Relaxed structures: RbSrCO3F

In RbSrCO3F, every Sr atom was replaced by Ca or Ba. Each began in the structure of RbSrCO3F, and the atoms and the lattice relaxed within its symmetry.

RbSrCO3F (P-6m2), relaxed in vdW-DF3-opt2 (Quantum ESPRESSO):
{"group": "P-6m2", "cell": {"a": 5.281, "c": 4.771}, "sites": [["C", "1f", "2/3", "1/3", 0.5], ["F", "1c", "1/3", "2/3", 0], ["O", "3k", 0.3829, 0.1914, 0.5], ["Rb", "1a", 0, 0, 0], ["Sr", "1d", "1/3", "2/3", 0.5]]}

RbCaCO3F (P-6m2), relaxed in LDA (our DFT code):
{"group": "P-6m2", "cell": {"a": 5.027, "c": 4.473}, "sites": [["C", "1f", "2/3", "1/3", 0.5], ["Ca", "1d", "1/3", "2/3", 0.5], ["F", "1c", "1/3", "2/3", 0], ["O", "3k", 0.3728, 0.1864, 0.5], ["Rb", "1a", 0, 0, 0]]}

RbCaCO3F (P-6m2), relaxed in vdW-DF3-opt2 (Quantum ESPRESSO):
{"group": "P-6m2", "cell": {"a": 5.132, "c": 4.562}, "sites": [["C", "1f", "2/3", "1/3", 0.5], ["Ca", "1d", "1/3", "2/3", 0.5], ["F", "1c", "1/3", "2/3", 0], ["O", "3k", 0.3758, 0.1879, 0.5], ["Rb", "1a", 0, 0, 0]]}

RbCaCO3F (P-6m2), relaxed in r2SCAN+D3(BJ) (our DFT code):
{"group": "P-6m2", "cell": {"a": 5.115, "c": 4.562}, "sites": [["C", "1f", "2/3", "1/3", 0.5], ["Ca", "1d", "1/3", "2/3", 0.5], ["F", "1c", "1/3", "2/3", 0], ["O", "3k", 0.3769, 0.1885, 0.5], ["Rb", "1a", 0, 0, 0]]}

RbBaCO3F (P-6m2), relaxed in PBEsol (VASP):
{"group": "P-6m2", "cell": {"a": 5.492, "c": 5.003}, "sites": [["Ba", "1d", "1/3", "2/3", 0.5], ["C", "1f", "2/3", "1/3", 0.5], ["F", "1c", "1/3", "2/3", 0], ["O", "3k", 0.3932, 0.1966, 0.5], ["Rb", "1a", 0, 0, 0]]}

RbBaCO3F (P-6m2), relaxed in LDA (our DFT code):
{"group": "P-6m2", "cell": {"a": 5.4, "c": 4.916}, "sites": [["Ba", "1d", "1/3", "2/3", 0.5], ["C", "1f", "2/3", "1/3", 0.5], ["F", "1c", "1/3", "2/3", 0], ["O", "3k", 0.3913, 0.1956, 0.5], ["Rb", "1a", 0, 0, 0]]}

RbBaCO3F (P-6m2), relaxed in vdW-DF3-opt2 (Quantum ESPRESSO):
{"group": "P-6m2", "cell": {"a": 5.514, "c": 5.039}, "sites": [["Ba", "1d", "1/3", "2/3", 0.5], ["C", "1f", "2/3", "1/3", 0.5], ["F", "1c", "1/3", "2/3", 0], ["O", "3k", 0.394, 0.197, 0.5], ["Rb", "1a", 0, 0, 0]]}

RbBaCO3F (P-6m2), relaxed in r2SCAN+D3(BJ) (our DFT code):
{"group": "P-6m2", "cell": {"a": 5.505, "c": 5.028}, "sites": [["Ba", "1d", "1/3", "2/3", 0.5], ["C", "1f", "2/3", "1/3", 0.5], ["F", "1c", "1/3", "2/3", 0], ["O", "3k", 0.3956, 0.1978, 0.5], ["Rb", "1a", 0, 0, 0]]}

RbCaCO3F (P-6m2), held on the lattice of RbSrCO3F, relaxed in r2SCAN (our DFT code):
{"group": "P-6m2", "cell": {"a": 5.291, "c": 4.794}, "sites": [["C", "1f", "2/3", "1/3", 0.5], ["Ca", "1d", "1/3", "2/3", 0.5], ["F", "1c", "1/3", "2/3", 0], ["O", "3k", 0.3852, 0.1926, 0.5], ["Rb", "1a", 0, 0, 0]]}

RbCaCO3F (P-6m2), held on the lattice of RbSrCO3F, relaxed in PBEsol (VASP):
{"group": "P-6m2", "cell": {"a": 5.278, "c": 4.769}, "sites": [["C", "1f", "2/3", "1/3", 0.5], ["Ca", "1d", "1/3", "2/3", 0.5], ["F", "1c", "1/3", "2/3", 0], ["O", "3k", 0.3827, 0.1913, 0.5], ["Rb", "1a", 0, 0, 0]]}

RbCaCO3F (P-6m2), held on the lattice of RbSrCO3F, relaxed in LDA (our DFT code):
{"group": "P-6m2", "cell": {"a": 5.175, "c": 4.675}, "sites": [["C", "1f", "2/3", "1/3", 0.5], ["Ca", "1d", "1/3", "2/3", 0.5], ["F", "1c", "1/3", "2/3", 0], ["O", "3k", 0.38, 0.19, 0.5], ["Rb", "1a", 0, 0, 0]]}

RbCaCO3F (P-6m2), held on the lattice of RbSrCO3F, relaxed in vdW-DF3-opt2 (Quantum ESPRESSO):
{"group": "P-6m2", "cell": {"a": 5.281, "c": 4.771}, "sites": [["C", "1f", "2/3", "1/3", 0.5], ["Ca", "1d", "1/3", "2/3", 0.5], ["F", "1c", "1/3", "2/3", 0], ["O", "3k", 0.3827, 0.1914, 0.5], ["Rb", "1a", 0, 0, 0]]}

RbCaCO3F (P-6m2), held on the lattice of RbSrCO3F, relaxed in r2SCAN+D3(BJ) (our DFT code):
{"group": "P-6m2", "cell": {"a": 5.27, "c": 4.772}, "sites": [["C", "1f", "2/3", "1/3", 0.5], ["Ca", "1d", "1/3", "2/3", 0.5], ["F", "1c", "1/3", "2/3", 0], ["O", "3k", 0.3842, 0.1921, 0.5], ["Rb", "1a", 0, 0, 0]]}
